Relaxed structures: Mg4TeSe3

Biaxial strain was applied to Mg4TeSe3 in the (111) plane. Positive strain is tensile. The atoms and the rest of the lattice relaxed, so that the only stress is the imposed one.

Mg4TeSe3 (Pm-3m), relaxed in HSE06 (our DFT code):
{"group": "Pm-3m", "cell": {"a": 5.597}, "sites": [["Mg", "1a", 0, 0, 0], ["Mg", "3c", 0, 0.5, 0.5], ["Se", "3d", 0, 0, 0.5], ["Te", "1b", 0.5, 0.5, 0.5]]}

Mg4TeSe3 (Pm-3m), relaxed in PBEsol+D3(BJ)-ATM (our DFT code):
{"group": "Pm-3m", "cell": {"a": 5.512}, "sites": [["Mg", "1a", 0, 0, 0], ["Mg", "3c", 0, 0.5, 0.5], ["Se", "3d", 0, 0, 0.5], ["Te", "1b", 0.5, 0.5, 0.5]]}

Mg4TeSe3 (Pm-3m), relaxed in mBEEF (VASP):
{"group": "Pm-3m", "cell": {"a": 5.586}, "sites": [["Mg", "1a", 0, 0, 0], ["Mg", "3c", 0, 0.5, 0.5], ["Se", "3d", 0, 0, 0.5], ["Te", "1b", 0.5, 0.5, 0.5]]}

Mg4TeSe3 (Pm-3m), relaxed in HISS (our DFT code):
{"group": "Pm-3m", "cell": {"a": 5.593}, "sites": [["Mg", "1a", 0, 0, 0], ["Mg", "3c", 0, 0.5, 0.5], ["Se", "3d", 0, 0, 0.5], ["Te", "1b", 0.5, 0.5, 0.5]]}

Mg4TeSe3 (Pm-3m), -2% biaxial strain in the (111) plane, relaxed in HSE06 (our DFT code):
{"group": "R-3m", "cell": {"a": 7.757, "c": 9.808}, "sites": [["Mg", "3a", 0, 0, 0], ["Mg", "9e", 0, 0.5, 0], ["Se", "9d", 0, 0.5, 0.5], ["Te", "3b", 0, 0, 0.5]]}

Mg4TeSe3 (Pm-3m), -2% biaxial strain in the (111) plane, relaxed in PBEsol (VASP):
{"group": "R-3m", "cell": {"a": 7.732, "c": 9.784}, "sites": [["Mg", "3a", 0, 0, 0], ["Mg", "9e", 0, 0.5, 0], ["Se", "9d", 0, 0.5, 0.5], ["Te", "3b", 0, 0, 0.5]]}

Mg4TeSe3 (Pm-3m), -2% biaxial strain in the (111) plane, relaxed in r2SCAN (our DFT code):
{"group": "R-3m", "cell": {"a": 7.772, "c": 9.819}, "sites": [["Mg", "3a", 0, 0, 0], ["Mg", "9e", 0, 0.5, 0], ["Se", "9d", 0, 0.5, 0.5], ["Te", "3b", 0, 0, 0.5]]}

Mg4TeSe3 (Pm-3m), -2% biaxial strain in the (111) plane, relaxed in PBEsol+D3(BJ)-ATM (our DFT code):
{"group": "R-3m", "cell": {"a": 7.64, "c": 9.673}, "sites": [["Mg", "3a", 0, 0, 0], ["Mg", "9e", 0, 0.5, 0], ["Se", "9d", 0, 0.5, 0.5], ["Te", "3b", 0, 0, 0.5]]}

Mg4TeSe3 (Pm-3m), -2% biaxial strain in the (111) plane, relaxed in mBEEF (VASP):
{"group": "R-3m", "cell": {"a": 7.742, "c": 9.78}, "sites": [["Mg", "3a", 0, 0, 0], ["Mg", "9e", 0, 0.5, 0], ["Se", "9d", 0, 0.5, 0.5], ["Te", "3b", 0, 0, 0.5]]}

Mg4TeSe3 (Pm-3m), -2% biaxial strain in the (111) plane, relaxed in HISS (our DFT code):
{"group": "R-3m", "cell": {"a": 7.751, "c": 9.796}, "sites": [["Mg", "3a", 0, 0, 0], ["Mg", "9e", 0, 0.5, 0], ["Se", "9d", 0, 0.5, 0.5], ["Te", "3b", 0, 0, 0.5]]}

Mg4TeSe3 (Pm-3m), -1% biaxial strain in the (111) plane, relaxed in HSE06 (our DFT code):
{"group": "R-3m", "cell": {"a": 7.837, "c": 9.751}, "sites": [["Mg", "3a", 0, 0, 0], ["Mg", "9e", 0, 0.5, 0], ["Se", "9d", 0, 0.5, 0.5], ["Te", "3b", 0, 0, 0.5]]}

Mg4TeSe3 (Pm-3m), -1% biaxial strain in the (111) plane, relaxed in PBEsol (VASP):
{"group": "R-3m", "cell": {"a": 7.81, "c": 9.723}, "sites": [["Mg", "3a", 0, 0, 0], ["Mg", "9e", 0, 0.5, 0], ["Se", "9d", 0, 0.5, 0.5], ["Te", "3b", 0, 0, 0.5]]}

Mg4TeSe3 (Pm-3m), -1% biaxial strain in the (111) plane, relaxed in r2SCAN (our DFT code):
{"group": "R-3m", "cell": {"a": 7.851, "c": 9.766}, "sites": [["Mg", "3a", 0, 0, 0], ["Mg", "9e", 0, 0.5, 0], ["Se", "9d", 0, 0.5, 0.5], ["Te", "3b", 0, 0, 0.5]]}

Mg4TeSe3 (Pm-3m), -1% biaxial strain in the (111) plane, relaxed in PBEsol+D3(BJ)-ATM (our DFT code):
{"group": "R-3m", "cell": {"a": 7.718, "c": 9.61}, "sites": [["Mg", "3a", 0, 0, 0], ["Mg", "9e", 0, 0.5, 0], ["Se", "9d", 0, 0.5, 0.5], ["Te", "3b", 0, 0, 0.5]]}

Mg4TeSe3 (Pm-3m), -1% biaxial strain in the (111) plane, relaxed in mBEEF (VASP):
{"group": "R-3m", "cell": {"a": 7.821, "c": 9.727}, "sites": [["Mg", "3a", 0, 0, 0], ["Mg", "9e", 0, 0.5, 0], ["Se", "9d", 0, 0.5, 0.5], ["Te", "3b", 0, 0, 0.5]]}

Mg4TeSe3 (Pm-3m), -1% biaxial strain in the (111) plane, relaxed in HISS (our DFT code):
{"group": "R-3m", "cell": {"a": 7.83, "c": 9.741}, "sites": [["Mg", "3a", 0, 0, 0], ["Mg", "9e", 0, 0.5, 0], ["Se", "9d", 0, 0.5, 0.5], ["Te", "3b", 0, 0, 0.5]]}

Mg4TeSe3 (Pm-3m), +1% biaxial strain in the (111) plane, relaxed in HSE06 (our DFT code):
{"group": "R-3m", "cell": {"a": 7.995, "c": 9.639}, "sites": [["Mg", "3a", 0, 0, 0], ["Mg", "9e", 0, 0.5, 0], ["Se", "9d", 0, 0.5, 0.5], ["Te", "3b", 0, 0, 0.5]]}

Mg4TeSe3 (Pm-3m), +1% biaxial strain in the (111) plane, relaxed in PBEsol (VASP):
{"group": "R-3m", "cell": {"a": 7.968, "c": 9.602}, "sites": [["Mg", "3a", 0, 0, 0], ["Mg", "9e", 0, 0.5, 0], ["Se", "9d", 0, 0.5, 0.5], ["Te", "3b", 0, 0, 0.5]]}

Mg4TeSe3 (Pm-3m), +1% biaxial strain in the (111) plane, relaxed in r2SCAN (our DFT code):
{"group": "R-3m", "cell": {"a": 8.01, "c": 9.66}, "sites": [["Mg", "3a", 0, 0, 0], ["Mg", "9e", 0, 0.5, 0], ["Se", "9d", 0, 0.5, 0.5], ["Te", "3b", 0, 0, 0.5]]}

Mg4TeSe3 (Pm-3m), +1% biaxial strain in the (111) plane, relaxed in PBEsol+D3(BJ)-ATM (our DFT code):
{"group": "R-3m", "cell": {"a": 7.874, "c": 9.486}, "sites": [["Mg", "3a", 0, 0, 0], ["Mg", "9e", 0, 0.5, 0], ["Se", "9d", 0, 0.5, 0.5], ["Te", "3b", 0, 0, 0.5]]}

Mg4TeSe3 (Pm-3m), +1% biaxial strain in the (111) plane, relaxed in mBEEF (VASP):
{"group": "R-3m", "cell": {"a": 7.979, "c": 9.623}, "sites": [["Mg", "3a", 0, 0, 0], ["Mg", "9e", 0, 0.5, 0], ["Se", "9d", 0, 0.5, 0.5], ["Te", "3b", 0, 0, 0.5]]}

Mg4TeSe3 (Pm-3m), +1% biaxial strain in the (111) plane, relaxed in HISS (our DFT code):
{"group": "R-3m", "cell": {"a": 7.988, "c": 9.633}, "sites": [["Mg", "3a", 0, 0, 0], ["Mg", "9e", 0, 0.5, 0], ["Se", "9d", 0, 0.5, 0.5], ["Te", "3b", 0, 0, 0.5]]}

Mg4TeSe3 (Pm-3m), +2% biaxial strain in the (111) plane, relaxed in HSE06 (our DFT code):
{"group": "R-3m", "cell": {"a": 8.074, "c": 9.584}, "sites": [["Mg", "3a", 0, 0, 0], ["Mg", "9e", 0, 0.5, 0], ["Se", "9d", 0, 0.5, 0.5], ["Te", "3b", 0, 0, 0.5]]}

Mg4TeSe3 (Pm-3m), +2% biaxial strain in the (111) plane, relaxed in PBEsol (VASP):
{"group": "R-3m", "cell": {"a": 8.047, "c": 9.542}, "sites": [["Mg", "3a", 0, 0, 0], ["Mg", "9e", 0, 0.5, 0], ["Se", "9d", 0, 0.5, 0.5], ["Te", "3b", 0, 0, 0.5]]}

Mg4TeSe3 (Pm-3m), +2% biaxial strain in the (111) plane, relaxed in r2SCAN (our DFT code):
{"group": "R-3m", "cell": {"a": 8.089, "c": 9.608}, "sites": [["Mg", "3a", 0, 0, 0], ["Mg", "9e", 0, 0.5, 0], ["Se", "9d", 0, 0.5, 0.5], ["Te", "3b", 0, 0, 0.5]]}

Mg4TeSe3 (Pm-3m), +2% biaxial strain in the (111) plane, relaxed in PBEsol+D3(BJ)-ATM (our DFT code):
{"group": "R-3m", "cell": {"a": 7.952, "c": 9.424}, "sites": [["Mg", "3a", 0, 0, 0], ["Mg", "9e", 0, 0.5, 0], ["Se", "9d", 0, 0.5, 0.5], ["Te", "3b", 0, 0, 0.5]]}

Mg4TeSe3 (Pm-3m), +2% biaxial strain in the (111) plane, relaxed in mBEEF (VASP):
{"group": "R-3m", "cell": {"a": 8.058, "c": 9.573}, "sites": [["Mg", "3a", 0, 0, 0], ["Mg", "9e", 0, 0.5, 0], ["Se", "9d", 0, 0.5, 0.5], ["Te", "3b", 0, 0, 0.5]]}

Mg4TeSe3 (Pm-3m), +2% biaxial strain in the (111) plane, relaxed in HISS (our DFT code):
{"group": "R-3m", "cell": {"a": 8.068, "c": 9.58}, "sites": [["Mg", "3a", 0, 0, 0], ["Mg", "9e", 0, 0.5, 0], ["Se", "9d", 0, 0.5, 0.5], ["Te", "3b", 0, 0, 0.5]]}

Mg4TeSe3 (Pm-3m), +2% biaxial strain in the (111) plane, other dimensions held, relaxed in HSE06 (our DFT code):
{"group": "R-3m", "cell": {"a": 8.074, "c": 9.695}, "sites": [["Mg", "3a", 0, 0, 0], ["Mg", "9e", 0, 0.5, 0], ["Se", "9d", 0, 0.5, 0.5], ["Te", "3b", 0, 0, 0.5]]}

Mg4TeSe3 (Pm-3m), +2% biaxial strain in the (111) plane, other dimensions held, relaxed in PBEsol (VASP):
{"group": "R-3m", "cell": {"a": 8.047, "c": 9.662}, "sites": [["Mg", "3a", 0, 0, 0], ["Mg", "9e", 0, 0.5, 0], ["Se", "9d", 0, 0.5, 0.5], ["Te", "3b", 0, 0, 0.5]]}

Mg4TeSe3 (Pm-3m), +2% biaxial strain in the (111) plane, other dimensions held, relaxed in r2SCAN (our DFT code):
{"group": "R-3m", "cell": {"a": 8.089, "c": 9.713}, "sites": [["Mg", "3a", 0, 0, 0], ["Mg", "9e", 0, 0.5, 0], ["Se", "9d", 0, 0.5, 0.5], ["Te", "3b", 0, 0, 0.5]]}

Mg4TeSe3 (Pm-3m), +2% biaxial strain in the (111) plane, other dimensions held, relaxed in PBEsol+D3(BJ)-ATM (our DFT code):
{"group": "R-3m", "cell": {"a": 7.952, "c": 9.548}, "sites": [["Mg", "3a", 0, 0, 0], ["Mg", "9e", 0, 0.5, 0], ["Se", "9d", 0, 0.5, 0.5], ["Te", "3b", 0, 0, 0.5]]}

Mg4TeSe3 (Pm-3m), +2% biaxial strain in the (111) plane, other dimensions held, relaxed in mBEEF (VASP):
{"group": "R-3m", "cell": {"a": 8.058, "c": 9.675}, "sites": [["Mg", "3a", 0, 0, 0], ["Mg", "9e", 0, 0.5, 0], ["Se", "9d", 0, 0.5, 0.5], ["Te", "3b", 0, 0, 0.5]]}

Mg4TeSe3 (Pm-3m), +2% biaxial strain in the (111) plane, other dimensions held, relaxed in HISS (our DFT code):
{"group": "R-3m", "cell": {"a": 8.068, "c": 9.687}, "sites": [["Mg", "3a", 0, 0, 0], ["Mg", "9e", 0, 0.5, 0], ["Se", "9d", 0, 0.5, 0.5], ["Te", "3b", 0, 0, 0.5]]}
